Relaxed structures: Ga2NP

Films of Ga2NP with (11-20) faces were cut to different thicknesses. Each has the bulk's composition, and bare surfaces. Indices refer to the conventional cell of the ordered crystal (P3m1). The in-plane lattice was held at the bulk's, and all atoms relaxed.

Ga2NP (P3m1), relaxed in r2SCAN+D4:
{"group": "P3m1", "cell": {"a": 3.499, "c": 5.816}, "sites": [["Ga", "1a", 0, 0, 0.0408], ["Ga", "1b", "1/3", "2/3", 0.47], ["N", "1a", 0, 0, 0.3763], ["P", "1b", "1/3", "2/3", 0.8729]]}

The (11-20) surface of Ga2NP (P3m1), 3.5 Å film, relaxed in r2SCAN:
8
Lattice="5.8354 0 0 0 6.0865 0 0 0 14.7517" pbc="T T F"
P 0.804 3.281 6.019
Ga 2.858 3.298 6.995
N 3.788 4.831 7.333
N 3.788 1.788 7.419
Ga 5.622 1.777 7.396
Ga 5.622 4.82 7.355
Ga 2.858 0.255 7.757
P 0.804 0.238 8.733

The (11-20) surface of Ga2NP (P3m1), 3.5 Å film, relaxed in r2SCAN+D4:
8
Lattice="5.8164 0 0 0 6.0609 0 0 0 14.7517" pbc="T T F"
P 0.799 3.23 6.01
Ga 2.849 3.288 6.987
N 3.774 4.841 7.235
Ga 5.606 4.803 7.308
Ga 5.606 1.773 7.444
N 3.774 1.81 7.517
Ga 2.849 0.258 7.765
P 0.799 0.199 8.742

The (11-20) surface of Ga2NP (P3m1), 5.3 Å film, relaxed in r2SCAN:
12
Lattice="5.8354 0 0 0 6.0865 0 0 0 16.5034" pbc="T T F"
P 0.736 2.868 6.097
Ga 5.583 4.843 6.654
N 3.742 5.001 6.747
Ga 2.873 3.346 6.856
P 0.804 0.07 8.252
Ga 3.195 0.069 8.252
N 3.673 2.085 8.252
Ga 5.673 2.18 8.252
Ga 2.873 3.346 9.648
Ga 5.583 4.843 9.849
N 3.742 5.001 9.757
P 0.736 2.868 10.407

The (11-20) surface of Ga2NP (P3m1), 5.3 Å film, relaxed in r2SCAN+D4:
12
Lattice="5.8164 0 0 0 6.0609 0 0 0 16.5034" pbc="T T F"
P 0.732 2.848 6.094
Ga 5.567 4.824 6.65
N 3.728 4.984 6.746
Ga 2.863 3.33 6.854
P 0.804 0.068 8.252
Ga 3.186 0.073 8.252
N 3.661 2.079 8.252
Ga 5.656 2.173 8.252
Ga 2.863 3.33 9.649
N 3.728 4.984 9.758
Ga 5.567 4.824 9.853
P 0.732 2.848 10.409

The (11-20) surface of Ga2NP (P3m1), 7.0 Å film, relaxed in r2SCAN:
16
Lattice="5.8354 0 0 0 6.0865 0 0 0 18.2552" pbc="T T F"
P 0.749 2.923 5.964
Ga 5.586 4.796 6.768
Ga 2.8 3.304 6.982
N 3.751 4.922 6.971
Ga 5.641 2.137 8.011
N 3.675 2.056 8.205
P 0.773 0.068 8.297
Ga 3.166 0.082 8.286
P 0.773 3.111 9.958
Ga 3.166 3.126 9.969
N 3.675 5.1 10.05
Ga 5.641 5.18 10.244
Ga 2.8 0.261 11.273
N 3.751 1.879 11.284
Ga 5.586 1.752 11.487
P 0.749 5.966 12.291

The (11-20) surface of Ga2NP (P3m1), 7.0 Å film, relaxed in r2SCAN+D4:
16
Lattice="5.8164 0 0 0 6.0609 0 0 0 18.2552" pbc="T T F"
P 0.744 2.903 5.962
Ga 5.57 4.777 6.766
Ga 2.789 3.289 6.982
N 3.737 4.906 6.97
Ga 5.624 2.129 8.012
N 3.663 2.05 8.209
P 0.773 0.066 8.301
Ga 3.158 0.084 8.29
P 0.773 3.097 9.954
Ga 3.158 3.114 9.965
N 3.663 5.08 10.046
Ga 5.624 5.16 10.243
Ga 2.789 0.259 11.273
N 3.737 1.875 11.286
Ga 5.57 1.746 11.489
P 0.744 5.933 12.293
